Relaxed structures: YbPd2Si

Films of YbPd2Si with (010) faces were cut to different thicknesses. Each has the bulk's composition, and bare surfaces. The in-plane lattice was held at the bulk's, and all atoms relaxed.

YbPd2Si (Pnma), relaxed in r2SCAN:
{"group": "Pnma", "cell": {"a": 7.375, "b": 6.906, "c": 5.454}, "sites": [["Pd", "8d", 0.1719, 0.5529, 0.4], ["Si", "4c", 0.1239, 0.25, 0.6348], ["Yb", "4c", 0.0268, 0.75, 0.8677]]}

YbPd2Si (Pnma), relaxed in PBEsol:
{"group": "Pnma", "cell": {"a": 7.274, "b": 6.896, "c": 5.402}, "sites": [["Pd", "8d", 0.1736, 0.553, 0.4006], ["Si", "4c", 0.1221, 0.25, 0.6331], ["Yb", "4c", 0.0258, 0.75, 0.87]]}

The (010) surface of YbPd2Si (Pnma), 3.4 Å film, relaxed in r2SCAN:
8
Lattice="5.454 0 0 0 7.3759 0 0 0 15.7171" pbc="T T F"
Pd 1.623 1.066 6.469
Pd 1.104 4.754 6.469
Yb 4.439 0.565 7.859
Si 0.901 2.841 7.859
Yb 3.742 4.253 7.859
Si 1.826 6.529 7.859
Pd 1.623 1.066 9.248
Pd 1.104 4.754 9.248

The (010) surface of YbPd2Si (Pnma), 3.4 Å film, relaxed in PBEsol:
8
Lattice="5.4022 0 0 0 7.2739 0 0 0 15.7171" pbc="T T F"
Pd 1.643 1.071 6.471
Pd 1.058 4.708 6.471
Yb 4.427 0.513 7.859
Si 0.881 2.807 7.859
Yb 3.676 4.15 7.859
Si 1.82 6.444 7.859
Pd 1.643 1.071 9.247
Pd 1.058 4.708 9.247

The (010) surface of YbPd2Si (Pnma), 6.9 Å film, relaxed in r2SCAN:
16
Lattice="5.454 0 0 0 7.3759 0 0 0 19.1655" pbc="T T F"
Pd 1.768 1.017 6.603
Pd 0.959 4.705 6.603
Yb 4.646 0.186 7.784
Yb 3.535 3.874 7.784
Si 0.788 2.745 7.9
Si 1.939 6.433 7.9
Pd 2.273 1.344 9.26
Pd 0.454 5.032 9.26
Pd 5 2.344 9.906
Pd 3.181 6.032 9.906
Si 3.515 0.943 11.266
Si 4.666 4.631 11.266
Yb 1.919 3.502 11.381
Yb 0.808 7.19 11.381
Pd 4.495 2.671 12.563
Pd 3.686 6.359 12.563

The (010) surface of YbPd2Si (Pnma), 6.9 Å film, relaxed in PBEsol:
16
Lattice="5.4022 0 0 0 7.2739 0 0 0 19.1655" pbc="T T F"
Pd 1.782 1.053 6.606
Pd 0.919 4.69 6.606
Yb 4.615 0.187 7.763
Yb 3.488 3.824 7.763
Si 0.773 2.74 7.911
Si 1.928 6.377 7.911
Pd 2.232 1.324 9.266
Pd 0.469 4.961 9.266
Pd 4.933 2.313 9.899
Pd 3.17 5.95 9.899
Si 3.474 0.897 11.255
Si 4.629 4.534 11.255
Yb 1.914 3.45 11.403
Yb 0.787 7.087 11.403
Pd 4.483 2.584 12.56
Pd 3.62 6.22 12.56

The (010) surface of YbPd2Si (Pnma), 10.3 Å film, relaxed in r2SCAN:
24
Lattice="5.454 0 0 0 7.3759 0 0 0 22.6139" pbc="T T F"
Pd 1.744 1.055 6.613
Pd 0.983 4.743 6.613
Yb 4.641 0.247 7.746
Yb 3.54 3.935 7.746
Si 0.801 2.796 7.964
Si 1.926 6.484 7.964
Pd 2.287 1.358 9.239
Pd 0.44 5.046 9.239
Pd 4.895 2.451 9.934
Pd 3.286 6.139 9.934
Si 3.485 0.939 11.307
Yb 1.996 3.538 11.307
Si 4.696 4.627 11.307
Yb 0.731 7.226 11.307
Pd 4.895 2.451 12.68
Pd 3.286 6.139 12.68
Pd 2.287 1.358 13.375
Pd 0.44 5.046 13.375
Si 0.801 2.796 14.65
Si 1.926 6.484 14.65
Yb 4.641 0.247 14.868
Yb 3.54 3.935 14.868
Pd 1.744 1.055 16.001
Pd 0.983 4.743 16.001

The (010) surface of YbPd2Si (Pnma), 10.3 Å film, relaxed in PBEsol:
24
Lattice="5.4022 0 0 0 7.2739 0 0 0 22.6139" pbc="T T F"
Pd 1.76 1.072 6.616
Pd 0.942 4.709 6.616
Yb 4.61 0.231 7.73
Yb 3.493 3.868 7.73
Si 0.784 2.77 7.969
Si 1.917 6.407 7.969
Pd 2.261 1.339 9.245
Pd 0.441 4.976 9.245
Pd 4.85 2.396 9.936
Pd 3.253 6.033 9.936
Si 3.439 0.902 11.307
Yb 1.991 3.491 11.307
Si 4.664 4.539 11.307
Yb 0.71 7.128 11.307
Pd 4.85 2.396 12.678
Pd 3.253 6.033 12.678
Pd 2.261 1.339 13.369
Pd 0.441 4.976 13.369
Si 0.784 2.77 14.645
Si 1.917 6.407 14.645
Yb 4.61 0.231 14.884
Yb 3.493 3.868 14.884
Pd 1.76 1.072 15.998
Pd 0.942 4.709 15.998
